Computed properties of CoNi2Ga (P4/mmm)

This crystal was built from RhNi2Sn (P4/mmm) by replacing Rh by Co, then replacing Sn by Ga.

PBEsol: plane-wave DFT (VASP), gave the structure
SevenNet-l3i5: machine-learned potential, relaxed for itself
v2-sregTM: meta-GGA DFT (VASP), at the PBEsol geometry
r2SCAN: meta-GGA DFT (GPAW), relaxed for itself

Computing times, on virtual CPUs of a shared AMD EPYC server
Method | k-points | One run
PBEsol (VASP) | 10×10×10 | not given
v2-sregTM (VASP) | 10×10×10 | not given
r2SCAN (GPAW) | 10×10×10 | 13 min on 8 CPUs
SevenNet-l3i5 | n/a | under 1 s on 1 CPU
PBEsol+DMFT (w2dynamics) | 18×18×16 | not given
One run is the wall time to compute the 4-atom cell from scratch, at fixed geometry with those k-points, plus any analysis of its bands, orbitals and charges, which differs between methods. DMFT's k-points and times are for primitive cells, which can have fewer atoms, and one run covers its bands and all the iterations of its loop.

The Fermi velocity is from interpolated bands, which at times puts it 10 to 20% too low. v2-sregTM is a simplified and regularised form of Tao and Mo's meta-GGA. The density of states is a broadened average over interpolated bands, and can be 20% or more from the value at the Fermi level itself. Bulk CoNi2Ga was computed with parallel spins. At its relaxed geometry under PBEsol, the lower of two antiparallel starts ends within 15 meV per magnetic atom, so the true order is left open.

The crystal is tetragonal (P4/mmm). Its primitive cell in extended XYZ format, in Å:
4
Lattice="3.5134 0 0 0 3.5134 0 0 0 3.5702" pbc="T T T"
Ni 0 1.757 1.785
Ni 1.757 0 1.785
Co 0 0 0
Ga 1.757 1.757 0

Property | PBEsol | SevenNet-l3i5 | v2-sregTM | r2SCAN
Formation energy (eV/atom) | −0.218 | −0.226 | n/a | n/a
Spin moment per atom (μB) | 0.46 | n/a | 0.52 | 0.55
Volume per atom (Å³) | 11.02 | 11.47 | n/a | 11.37
Bulk modulus (GPa) | n/a | 182 | n/a | n/a
Density of states at E_F (states/eV per atom) | 1.08 | n/a | 0.68 | 0.58
Mean Fermi velocity (10⁵ m/s) | 2.1 | n/a | 2.5 | 2.8

It has no band gap in PBEsol, and the states at the Fermi level are mainly Co d and Ni d. Dynamical mean-field theory (PBEsol+DMFT in w2dynamics; U = 7.3 eV and J = 0.88 eV on Co d; U = 8.5 eV and J = 0.93 eV on Ni d) describes the paramagnet at 600 K. Such results depend on U and J. The paramagnet is a Fermi liquid. It has a mass enhancement of 2.2 and unscreened d moments of up to 0.9 μB.

At 0 K, SevenNet-l3i5 finds no imaginary vibration in a supercell of 32 atoms.